Relaxed structures: FeNi2W

The amount of Mn in FeNi2W was varied, by putting it in place of one Fe atom in cells of 32 and 16 atoms. In each cell the atoms and the lattice relaxed.

Mn substituting for Fe in FeNi2W (P4/mmm), 12.5% Mn, relaxed in r2SCAN:
{"group": "I4/mmm", "cell": {"a": 9.902, "c": 7.516}, "sites": [["Fe", "2b", 0, 0, 0.5], ["Fe", "4c", 0, 0.5, 0], ["Fe", "8h", 0.2496, 0.2496, 0], ["Mn", "2a", 0, 0, 0], ["Ni", "16k", 0.1249, 0.3751, 0.25], ["Ni", "16m", 0.1252, 0.1252, 0.2513], ["W", "8i", 0, 0.2495, 0], ["W", "8j", 0, 0.2499, 0.5]]}

Mn substituting for Fe in FeNi2W (P4/mmm), 12.5% Mn, relaxed in PBEsol:
{"group": "I4/mmm", "cell": {"a": 9.877, "c": 7.494}, "sites": [["Fe", "2b", 0, 0, 0.5], ["Fe", "4c", 0, 0.5, 0], ["Fe", "8h", 0.2496, 0.2496, 0], ["Mn", "2a", 0, 0, 0], ["Ni", "16k", 0.1249, 0.3751, 0.25], ["Ni", "16m", 0.1252, 0.1252, 0.2513], ["W", "8i", 0, 0.2494, 0], ["W", "8j", 0, 0.25, 0.5]]}

Mn substituting for Fe in FeNi2W (P4/mmm), 25% Mn, relaxed in r2SCAN:
{"group": "I4/mmm", "cell": {"a": 7.007, "c": 7.516}, "sites": [["Fe", "2a", 0, 0, 0], ["Fe", "4c", 0, 0.5, 0], ["Mn", "2b", 0, 0, 0.5], ["Ni", "16n", 0, 0.2503, 0.2498], ["W", "8h", 0.2497, 0.2497, 0.5]]}

Mn substituting for Fe in FeNi2W (P4/mmm), 25% Mn, relaxed in PBEsol:
{"group": "I4/mmm", "cell": {"a": 6.989, "c": 7.494}, "sites": [["Fe", "2a", 0, 0, 0], ["Fe", "4c", 0, 0.5, 0], ["Mn", "2b", 0, 0, 0.5], ["Ni", "16n", 0, 0.2503, 0.2497], ["W", "8h", 0.2496, 0.2496, 0.5]]}
